Relaxed structures: InGa7P5As3

One point defect at a time was put into InGa7P5As3: As-on-P antisite (site 3 of 5); Ga vacancy (site 6 of 7); O interstitial. The perfect cell has 32 atoms. Its lattice was held, and the atoms relaxed.

InGa7P5As3 (Pm), relaxed in r2SCAN:
{"group": "Pm", "cell": {"a": 6.843, "b": 3.952, "c": 13.111, "beta": 99.96}, "sites": [["As", "1a", 0.6769, 0, 0.0698], ["As", "1a", 0.9332, 0, 0.8], ["As", "1b", 0.4348, 0.5, 0.811], ["Ga", "1a", 0.2493, 0, 0.7408], ["Ga", "1a", 0.4991, 0, 0.4989], ["Ga", "1a", 0.7515, 0, 0.259], ["Ga", "1b", 0.0005, 0.5, 0.4993], ["Ga", "1b", 0.2557, 0.5, 0.2568], ["Ga", "1b", 0.4945, 0.5, 0.0031], ["Ga", "1b", 0.7424, 0.5, 0.7396], ["In", "1a", 0.0065, 0, 0.0012], ["P", "1a", 0.1873, 0, 0.5579], ["P", "1a", 0.4386, 0, 0.3167], ["P", "1b", 0.2053, 0.5, 0.0741], ["P", "1b", 0.6842, 0.5, 0.5568], ["P", "1b", 0.9401, 0.5, 0.3151]]}

InGa7P5As3 (Pm), relaxed in PBEsol:
{"group": "Pm", "cell": {"a": 6.824, "b": 3.944, "c": 13.079, "beta": 99.98}, "sites": [["As", "1a", 0.6771, 0, 0.07], ["As", "1a", 0.9333, 0, 0.8001], ["As", "1b", 0.4347, 0.5, 0.8111], ["Ga", "1a", 0.2494, 0, 0.7405], ["Ga", "1a", 0.4992, 0, 0.4989], ["Ga", "1a", 0.7518, 0, 0.2594], ["Ga", "1b", 0.0006, 0.5, 0.4994], ["Ga", "1b", 0.2557, 0.5, 0.2569], ["Ga", "1b", 0.4944, 0.5, 0.003], ["Ga", "1b", 0.7422, 0.5, 0.7396], ["In", "1a", 0.0067, 0, 0.0012], ["P", "1a", 0.1872, 0, 0.5577], ["P", "1a", 0.4385, 0, 0.3165], ["P", "1b", 0.2051, 0.5, 0.0741], ["P", "1b", 0.6841, 0.5, 0.5566], ["P", "1b", 0.9402, 0.5, 0.3152]]}

InGa7P5As3 (Pm), relaxed in r2SCAN+D4:
{"group": "Pm", "cell": {"a": 6.816, "b": 3.936, "c": 13.061, "beta": 99.96}, "sites": [["As", "1a", 0.6769, 0, 0.0699], ["As", "1a", 0.9332, 0, 0.7999], ["As", "1b", 0.4348, 0.5, 0.8111], ["Ga", "1a", 0.2493, 0, 0.7407], ["Ga", "1a", 0.4991, 0, 0.4989], ["Ga", "1a", 0.7516, 0, 0.2591], ["Ga", "1b", 0.0005, 0.5, 0.4994], ["Ga", "1b", 0.2557, 0.5, 0.2569], ["Ga", "1b", 0.4946, 0.5, 0.003], ["Ga", "1b", 0.7422, 0.5, 0.7396], ["In", "1a", 0.0065, 0, 0.0011], ["P", "1a", 0.1873, 0, 0.5578], ["P", "1a", 0.4386, 0, 0.3167], ["P", "1b", 0.2055, 0.5, 0.0742], ["P", "1b", 0.6841, 0.5, 0.5567], ["P", "1b", 0.9401, 0.5, 0.3151]]}

A neutral As-on-P antisite (site 3 of 5) in InGa7P5As3 (Pm), 32-atom cell, relaxed in r2SCAN:
32
Lattice="-6.8429 3.9518 -0.0036 6.8429 3.9518 0.0036 2.2741 3.9518 -12.9125" pbc="T T T"
Ga 5.651 5.928 -12.868
In -4.526 7.902 -12.894
In 2.317 7.906 -12.891
Ga 5.647 9.88 -12.867
P 3.511 5.928 -11.955
As -0.096 7.903 -12.012
As 6.747 7.904 -12.008
P 3.511 9.88 -11.959
Ga -0.016 3.952 -9.569
Ga -3.403 5.928 -9.619
Ga 3.44 5.928 -9.596
Ga -0.016 7.904 -9.569
P 1.156 9.88 -8.857
P 1.148 5.928 -8.847
P -2.292 7.896 -8.838
P 4.551 7.911 -8.835
Ga -2.31 3.99 -6.491
Ga -5.657 5.928 -6.487
Ga 1.142 5.928 -6.472
Ga -2.31 7.865 -6.491
P 2.287 3.952 -5.709
P -1.153 5.928 -5.725
As 5.69 5.928 -5.718
P 2.287 7.904 -5.709
Ga -1.173 5.928 -3.362
Ga 2.297 3.949 -3.347
Ga 5.672 5.928 -3.292
Ga 2.297 7.907 -3.347
As 0.004 3.961 -2.57
As 0.004 7.895 -2.57
As -3.437 5.928 -2.44
As 3.394 5.928 -2.426

A neutral As-on-P antisite (site 3 of 5) in InGa7P5As3 (Pm), 32-atom cell, relaxed in PBEsol:
32
Lattice="-6.8244 3.9436 -0.0023 6.8244 3.9436 0.0023 2.2705 3.9436 -12.8809" pbc="T T T"
In -4.51 7.885 -12.861
In 2.315 7.889 -12.859
Ga 5.638 5.915 -12.838
Ga 5.634 9.859 -12.837
As -0.092 7.886 -11.98
As 6.732 7.888 -11.978
P 3.502 5.915 -11.925
P 3.502 9.859 -11.93
Ga -3.393 5.915 -9.593
Ga 3.432 5.915 -9.571
Ga -0.013 3.943 -9.541
Ga -0.013 7.888 -9.541
P 1.147 5.915 -8.825
P -2.284 7.88 -8.818
P 4.54 7.895 -8.816
P 1.155 9.859 -8.835
Ga -2.303 3.984 -6.476
Ga -5.639 5.915 -6.47
Ga 1.141 5.915 -6.455
Ga -2.303 7.847 -6.476
P 2.281 3.944 -5.698
P -1.147 5.915 -5.713
As 5.676 5.915 -5.706
P 2.281 7.887 -5.698
Ga -1.171 5.915 -3.355
Ga 2.293 3.94 -3.342
Ga 5.655 5.915 -3.283
Ga 2.293 7.891 -3.342
As 0.005 3.953 -2.563
As 0.005 7.878 -2.563
As -3.428 5.915 -2.432
As 3.383 5.915 -2.42

A neutral As-on-P antisite (site 3 of 5) in InGa7P5As3 (Pm), 32-atom cell, relaxed in r2SCAN+D4:
32
Lattice="-6.8158 3.9362 -0.0037 6.8158 3.9362 0.0037 2.265 3.9362 -12.8632" pbc="T T T"
Ga 5.629 5.904 -12.82
In -4.508 7.87 -12.846
In 2.308 7.874 -12.843
Ga 5.626 9.841 -12.818
As -0.096 7.872 -11.965
As 6.72 7.873 -11.961
P 3.497 5.904 -11.907
P 3.498 9.841 -11.913
Ga -3.39 5.904 -9.581
Ga 3.426 5.904 -9.558
Ga -0.015 3.936 -9.531
Ga -0.015 7.873 -9.531
P 1.143 5.904 -8.813
P -2.283 7.865 -8.805
P 4.533 7.88 -8.801
P 1.151 9.841 -8.823
Ga -2.301 3.975 -6.467
Ga -5.635 5.904 -6.462
Ga -2.301 7.834 -6.467
Ga 1.137 5.904 -6.447
P 2.277 3.937 -5.688
P -1.148 5.904 -5.704
As 5.667 5.904 -5.697
P 2.277 7.872 -5.688
Ga -1.17 5.904 -3.35
Ga 2.289 3.934 -3.335
Ga 5.65 5.904 -3.281
Ga 2.289 7.875 -3.335
As 0.004 3.946 -2.562
As 0.004 7.863 -2.562
As -3.425 5.904 -2.43
As 3.382 5.904 -2.416

A neutral Ga vacancy (site 6 of 7) in InGa7P5As3 (Pm), 32-atom cell, relaxed in r2SCAN:
31
Lattice="-6.8429 3.9518 -0.0036 6.8429 3.9518 0.0036 2.2741 3.9518 -12.9125" pbc="T T T"
Ga 5.648 5.928 -12.852
In -4.527 7.906 -12.905
In 2.316 7.902 -12.902
Ga 5.652 9.88 -12.874
As -0.087 7.896 -11.992
As 6.756 7.912 -11.988
P 3.514 9.88 -11.953
P 3.507 5.928 -11.939
Ga -3.399 5.928 -9.583
Ga 3.399 5.928 -9.556
Ga 0.011 3.99 -9.514
Ga 0.011 7.866 -9.514
P 1.155 5.928 -8.758
P -2.282 7.908 -8.831
P 4.561 7.899 -8.827
P 1.147 9.88 -8.847
Ga -5.69 5.928 -6.471
Ga -2.296 7.894 -6.476
Ga 4.547 7.913 -6.472
P 2.297 3.933 -5.728
P -1.19 5.928 -5.74
P 5.689 5.928 -5.738
P 2.297 7.923 -5.728
Ga 2.292 3.954 -3.41
Ga -1.182 5.928 -3.425
Ga 5.672 5.928 -3.384
Ga 2.292 7.902 -3.41
As -0.003 3.956 -2.591
As -0.003 7.9 -2.591
As -3.444 5.928 -2.424
As 3.405 5.928 -2.449

A neutral Ga vacancy (site 6 of 7) in InGa7P5As3 (Pm), 32-atom cell, relaxed in PBEsol:
31
Lattice="-6.8244 3.9436 -0.0023 6.8244 3.9436 0.0023 2.2705 3.9436 -12.8809" pbc="T T T"
In -4.513 7.891 -12.875
In 2.312 7.884 -12.872
Ga 5.642 9.859 -12.854
Ga 5.636 5.915 -12.833
P 3.496 5.915 -11.897
As -0.086 7.879 -11.944
As 6.738 7.896 -11.942
P 3.505 9.859 -11.92
Ga 0.024 3.996 -9.467
Ga -3.387 5.915 -9.548
Ga 3.379 5.915 -9.513
Ga 0.024 7.835 -9.467
P -2.271 7.893 -8.802
P 4.553 7.881 -8.8
P 1.146 9.859 -8.819
P 1.159 5.915 -8.635
Ga -2.298 3.965 -6.444
Ga -5.656 5.915 -6.439
Ga -2.298 7.865 -6.444
P 2.254 3.986 -5.754
P -1.121 5.915 -5.76
P 2.254 7.845 -5.754
P 5.675 5.915 -5.739
Ga 2.287 3.947 -3.435
Ga -1.176 5.915 -3.444
Ga 5.657 5.915 -3.391
Ga 2.287 7.883 -3.435
As -0.002 3.949 -2.586
As -0.002 7.882 -2.586
As 3.392 5.915 -2.45
As -3.437 5.915 -2.44

A neutral Ga vacancy (site 6 of 7) in InGa7P5As3 (Pm), 32-atom cell, relaxed in r2SCAN+D4:
31
Lattice="-6.8158 3.9362 -0.0037 6.8158 3.9362 0.0037 2.265 3.9362 -12.8632" pbc="T T T"
In -4.509 7.875 -12.858
In 2.306 7.87 -12.854
Ga 5.627 5.904 -12.807
Ga 5.632 9.841 -12.828
P 3.491 5.904 -11.888
As -0.089 7.865 -11.94
As 6.727 7.88 -11.937
P 3.5 9.841 -11.905
Ga 0.013 3.976 -9.471
Ga -3.386 5.904 -9.543
Ga 3.383 5.904 -9.512
Ga 0.013 7.832 -9.471
P -2.272 7.877 -8.795
P 4.543 7.868 -8.791
P 1.143 9.841 -8.812
P 1.151 5.904 -8.698
Ga -5.662 5.904 -6.441
Ga -2.29 7.861 -6.446
Ga 4.526 7.884 -6.443
P 2.275 3.94 -5.719
P -1.165 5.904 -5.729
P 5.667 5.904 -5.72
P 2.275 7.868 -5.719
Ga 2.284 3.94 -3.406
Ga -1.174 5.904 -3.419
Ga 5.65 5.904 -3.375
Ga 2.284 7.868 -3.406
As -0.003 3.941 -2.582
As -0.003 7.868 -2.582
As -3.431 5.904 -2.423
As 3.391 5.904 -2.44

A neutral O interstitial in InGa7P5As3 (Pm), 32-atom cell, relaxed in r2SCAN:
33
Lattice="-6.8429 3.9518 -0.0036 6.8429 3.9518 0.0036 2.2741 3.9518 -12.9125" pbc="T T T"
O 4.544 6.827 -12.257
As 7.119 8.062 -12.059
As -0.445 7.954 -12.021
P 3.481 9.723 -12.031
P 3.206 6.053 -11.884
Ga 3.396 9.826 -9.668
Ga 3.276 5.871 -9.556
Ga -0.112 7.904 -9.588
Ga 6.797 7.865 -9.641
P 4.513 7.839 -8.918
P 1.107 9.847 -8.898
P 1.02 5.912 -8.834
P -2.383 7.864 -8.849
Ga 4.546 7.861 -6.562
Ga 1.091 5.91 -6.486
Ga -2.346 7.862 -6.503
Ga 1.112 9.844 -6.518
P -1.19 5.891 -5.787
P 5.66 5.884 -5.782
P 2.286 7.876 -5.779
P 2.228 3.925 -5.738
Ga -1.147 5.88 -3.453
Ga 2.274 3.927 -3.377
Ga 5.673 5.894 -3.421
Ga 2.325 7.868 -3.425
As 0.029 7.866 -2.685
As -0.027 3.909 -2.596
As -3.396 5.912 -2.549
As 3.41 5.889 -2.493
In -6.454 3.934 -0.125
Ga -3.062 6.142 -0.14
In -0.328 3.975 -0.006
Ga 3.361 5.81 -0.018

A neutral O interstitial in InGa7P5As3 (Pm), 32-atom cell, relaxed in PBEsol:
33
Lattice="-6.8244 3.9436 -0.0023 6.8244 3.9436 0.0023 2.2705 3.9436 -12.8809" pbc="T T T"
O 4.573 6.85 -12.159
As -0.483 7.936 -11.989
As 7.159 8.07 -12.026
P 3.471 9.681 -12.011
P 3.217 6.056 -11.857
Ga 3.387 9.801 -9.651
Ga 6.776 7.845 -9.62
Ga -0.111 7.885 -9.563
Ga 3.257 5.851 -9.53
P 4.497 7.816 -8.907
P 1.106 9.824 -8.881
P 1.008 5.897 -8.809
P -2.38 7.843 -8.831
Ga 4.535 7.843 -6.556
Ga 1.084 5.899 -6.464
Ga -2.347 7.843 -6.488
Ga 1.107 9.82 -6.506
P -1.193 5.878 -5.775
P 5.642 5.868 -5.777
P 2.282 7.86 -5.771
P 2.215 3.915 -5.727
Ga 2.262 3.918 -3.372
Ga -1.157 5.864 -3.444
Ga 5.655 5.883 -3.421
Ga 2.317 7.851 -3.422
As 0.024 7.848 -2.684
As -0.034 3.902 -2.586
As -3.399 5.901 -2.531
As 3.398 5.876 -2.491
In -6.37 3.929 -0.138
Ga -3.027 6.153 -0.128
In -0.361 3.958 -0.004
Ga 3.355 5.775 -0.024

A neutral O interstitial in InGa7P5As3 (Pm), 32-atom cell, relaxed in r2SCAN+D4:
33
Lattice="-6.8158 3.9362 -0.0037 6.8158 3.9362 0.0037 2.265 3.9362 -12.8632" pbc="T T T"
O 4.537 6.813 -12.192
As -0.455 7.925 -11.973
As 7.11 8.039 -12.013
P 3.467 9.679 -11.987
P 3.199 6.032 -11.838
Ga 6.77 7.832 -9.606
Ga -0.113 7.872 -9.55
Ga 3.381 9.785 -9.632
Ga 3.26 5.844 -9.518
P 4.494 7.805 -8.889
P 1.103 9.807 -8.865
P 1.012 5.888 -8.799
P -2.376 7.83 -8.815
Ga 1.084 5.887 -6.459
Ga -2.34 7.83 -6.478
Ga 4.528 7.829 -6.541
Ga 1.106 9.804 -6.494
P -1.188 5.866 -5.766
P 5.636 5.859 -5.762
P 2.278 7.845 -5.76
P 2.216 3.909 -5.716
Ga 2.263 3.911 -3.363
Ga -1.148 5.854 -3.44
Ga 5.648 5.871 -3.41
Ga 2.316 7.837 -3.414
As 0.027 7.834 -2.68
As -0.029 3.893 -2.585
As -3.388 5.889 -2.534
As 3.395 5.865 -2.483
In -6.406 3.92 -0.134
Ga -3.04 6.127 -0.135
In -0.336 3.957 -0.006
Ga 3.35 5.782 -0.018
